Relaxed structures: Co2Pt4Ni3

Films of Co2Pt4Ni3 were cut with (001) or (100) faces. Each has the bulk's composition, and bare surfaces. Indices refer to the conventional cell of the ordered crystal (C2/m). The in-plane lattice was held at the bulk's, and all atoms relaxed.

The (001) surface of Co2Pt4Ni3 (C2/m), 12.8 Å film, spin-polarized, relaxed in r2SCAN:
18
Lattice="2.6768 0 0 -1.3384 6.8124 0 0 0 23.5011" pbc="T T F"
Ni 0 0.023 6.512
Pt 1.338 2.22 6.482
Pt 0 4.635 6.499
Co 1.338 0.644 8.506
Ni 0 3.054 8.523
Co 1.338 5.455 8.558
Pt 0 1.484 10.552
Pt 1.338 3.902 10.581
Ni 0 6.104 10.617
Pt 1.338 0.939 12.949
Ni 0 3.131 12.884
Pt 1.338 5.334 12.92
Co 1.338 3.78 14.943
Co 0 1.779 14.995
Ni 0 6.182 14.978
Pt 0 0.203 17.019
Ni 1.338 2.4 16.989
Pt 0 4.6 17.003

The (001) surface of Co2Pt4Ni3 (C2/m), 12.8 Å film, spin-polarized, relaxed in PBEsol:
18
Lattice="2.6549 0 0 -1.3274 6.7688 0 0 0 23.5011" pbc="T T F"
Pt 1.327 2.258 6.516
Pt 0 4.648 6.548
Ni 0 0.066 6.572
Co 1.327 0.693 8.531
Ni 0 3.062 8.561
Co 1.327 5.429 8.603
Pt 0 1.487 10.573
Pt 1.327 3.866 10.614
Ni 0 6.067 10.619
Pt 1.327 0.92 12.928
Ni 0 3.11 12.882
Pt 1.327 5.31 12.887
Co 1.327 3.747 14.898
Ni 0 6.115 14.94
Co 0 1.715 14.97
Ni 1.327 2.341 16.929
Pt 0 0.15 16.985
Pt 0 4.528 16.953

The (100) surface of Co2Pt4Ni3 (C2/m), 12.2 Å film, spin-polarized, relaxed in r2SCAN:
18
Lattice="7.158 0 0 0 2.6768 0 0 0 23.6918" pbc="T T F"
Pt 3.957 1.338 6.488
Co 1.8 0 6.667
Ni 6.885 1.338 7.052
Pt 5.175 0 8.559
Ni 2.977 1.338 8.823
Pt 0.753 0 8.976
Ni 6.143 1.338 10.562
Co 4.062 0 10.921
Pt 1.859 1.338 11.128
Pt 7.027 0 12.564
Co 4.824 1.338 12.771
Ni 2.743 0 13.13
Pt 0.975 1.338 14.716
Ni 5.909 0 14.868
Pt 3.71 1.338 15.133
Ni 2.001 0 16.64
Co 7.086 1.338 17.024
Pt 4.929 0 17.204

The (100) surface of Co2Pt4Ni3 (C2/m), 12.2 Å film, spin-polarized, relaxed in PBEsol:
18
Lattice="7.074 0 0 0 2.6549 0 0 0 23.6918" pbc="T T F"
Pt 4.009 1.327 6.499
Co 1.871 0 6.849
Ni 6.799 1.327 7.044
Pt 5.104 0 8.588
Ni 2.909 1.327 8.792
Pt 0.69 0 9.016
Ni 6.05 1.327 10.6
Co 3.988 0 10.923
Pt 1.812 1.327 11.103
Pt 6.97 0 12.589
Co 4.794 1.327 12.769
Ni 2.731 0 13.092
Pt 1.017 1.327 14.676
Ni 5.873 0 14.9
Pt 3.677 1.327 15.104
Ni 1.983 0 16.648
Co 6.91 1.327 16.842
Pt 4.772 0 17.193
